Relaxed structures: FeCr2S4

Films of FeCr2S4 with (010) faces were cut to different thicknesses. Each has the bulk's composition, and bare surfaces. The in-plane lattice was held at the bulk's, and all atoms relaxed.

FeCr2S4 (C2/m), relaxed in PBEsol:
{"group": "C2/m", "cell": {"a": 11.433, "b": 3.101, "c": 5.627, "beta": 115.2}, "sites": [["Cr", "4i", 0.2386, 0.5, 0.6855], ["Fe", "2a", 0, 0, 0], ["S", "4i", 0.1007, 0, 0.4364], ["S", "4i", 0.1376, 0.5, 0.9777]]}

The (010) surface of FeCr2S4 (C2/m), 4.7 Å film, spin-polarized, relaxed in PBEsol:
21
Lattice="10.3717 0.0011 0 -0.4117 5.6122 0 0 0 16.1012" pbc="T T F"
S 6.524 1.421 6.102
S 3.436 4.192 6.102
S 1.346 0.697 6.41
S 8.614 4.916 6.41
Fe 4.98 2.807 6.782
Cr 2.437 2.513 7.051
Cr 7.523 3.1 7.051
Fe 0 0 8.051
Cr 7.759 0.259 8.051
S 4.176 1.335 8.051
S 9.253 2.006 8.051
S 0.707 3.607 8.051
S 5.784 4.278 8.051
Cr 2.201 5.354 8.051
Cr 2.437 2.513 9.051
Cr 7.523 3.1 9.051
Fe 4.98 2.807 9.319
S 1.346 0.697 9.691
S 8.614 4.916 9.691
S 6.524 1.421 9.999
S 3.436 4.192 9.999

The (010) surface of FeCr2S4 (C2/m), 4.7 Å film, spin-polarized, relaxed in r2SCAN (doubtful):
21
Lattice="10.5389 0.0558 0 -0.3887 5.6827 0 0 0 16.1012" pbc="T T F"
S 6.724 1.557 5.898
S 3.426 4.181 5.898
S 1.499 0.629 6.291
S 8.651 5.109 6.291
Fe 5.075 2.869 6.643
Cr 2.467 2.49 6.896
Cr 7.683 3.249 6.896
Fe 0 0 8.051
Cr 7.764 0.503 8.051
S 4.129 1.384 8.051
S 9.299 2.213 8.051
S 0.852 3.525 8.051
S 6.021 4.355 8.051
Cr 2.386 5.235 8.051
Cr 2.467 2.49 9.205
Cr 7.683 3.249 9.205
Fe 5.075 2.869 9.459
S 1.499 0.629 9.81
S 8.651 5.109 9.81
S 6.724 1.557 10.203
S 3.426 4.181 10.203

The (010) surface of FeCr2S4 (C2/m), 6.2 Å film, spin-polarized, relaxed in PBEsol (doubtful):
28
Lattice="10.3717 0.0011 0 -0.4117 5.6122 0 0 0 17.6518" pbc="T T F"
S 6.48 1.344 6.072
S 3.48 4.269 6.072
S 1.346 0.893 6.248
S 8.614 4.72 6.248
Fe 4.98 2.807 6.681
Cr 2.37 2.657 7.023
Cr 7.59 2.956 7.023
Cr 7.626 0.121 7.816
Cr 2.334 5.492 7.816
Fe 0 0 7.872
S 9.098 1.87 8.088
S 0.862 3.743 8.088
S 3.898 1.781 8.167
S 6.062 3.832 8.167
S 1.082 1.025 9.485
S 8.878 4.588 9.485
S 6.254 0.938 9.564
S 3.706 4.676 9.564
Cr 7.725 2.687 9.836
Fe 4.98 2.807 9.78
Cr 2.235 2.927 9.836
Cr 2.61 0.149 10.629
Cr 7.35 5.464 10.629
Fe 0 0 10.971
S 3.634 1.914 11.404
S 6.326 3.7 11.404
S 8.872 1.463 11.579
S 1.088 4.15 11.579

The (010) surface of FeCr2S4 (C2/m), 6.2 Å film, spin-polarized, relaxed in r2SCAN (doubtful):
28
Lattice="10.5389 0.0558 0 -0.3887 5.6827 0 0 0 17.6518" pbc="T T F"
S 6.504 1.229 5.833
S 3.646 4.509 5.833
S 1.422 0.858 6.096
S 8.728 4.88 6.096
Fe 5.075 2.869 6.44
Cr 2.337 2.844 6.546
Cr 7.813 2.895 6.546
Cr 7.711 0.199 7.72
Cr 2.44 5.539 7.72
Fe 0 0 7.757
S 9.211 1.973 8.006
S 0.939 3.765 8.006
S 3.75 1.983 8.086
S 6.4 3.756 8.086
S 1.325 0.886 9.566
S 6.403 0.952 9.646
S 3.747 4.787 9.646
S 8.825 4.852 9.566
Cr 7.903 2.726 9.932
Fe 5.075 2.869 9.895
Cr 2.247 3.013 9.932
Cr 2.738 0.026 11.105
Cr 7.412 5.713 11.105
Fe 0 0 11.211
S 3.653 2.011 11.556
S 6.497 3.728 11.556
S 9.11 1.696 11.819
S 1.041 4.043 11.819

The (010) surface of FeCr2S4 (C2/m), 7.8 Å film, spin-polarized, relaxed in PBEsol (doubtful):
35
Lattice="10.3717 0.0011 0 -0.4117 5.6122 0 0 0 19.2024" pbc="T T F"
S 6.417 1.294 6.175
S 3.543 4.32 6.175
S 1.306 0.841 6.29
S 8.654 4.773 6.29
Fe 4.98 2.807 6.85
Cr 2.323 2.683 6.941
Cr 7.637 2.93 6.941
Fe 0 0 7.947
Cr 7.702 0.301 7.876
Cr 2.258 5.312 7.876
S 9.238 1.952 8.028
S 0.722 3.661 8.028
S 3.759 1.69 8.1
S 6.201 3.923 8.1
S 1.323 0.82 9.601
S 6.316 0.98 9.601
Cr 7.818 2.542 9.601
Fe 4.98 2.807 9.601
Cr 2.142 3.071 9.601
S 3.644 4.633 9.601
S 8.637 4.793 9.601
S 3.759 1.69 11.103
S 6.201 3.923 11.103
S 9.238 1.952 11.174
S 0.722 3.661 11.174
Fe 0 0 11.256
Cr 7.702 0.301 11.327
Cr 2.258 5.312 11.327
Cr 2.323 2.683 12.261
Cr 7.637 2.93 12.261
Fe 4.98 2.807 12.353
S 1.306 0.841 12.912
S 8.654 4.773 12.912
S 6.417 1.294 13.028
S 3.543 4.32 13.028
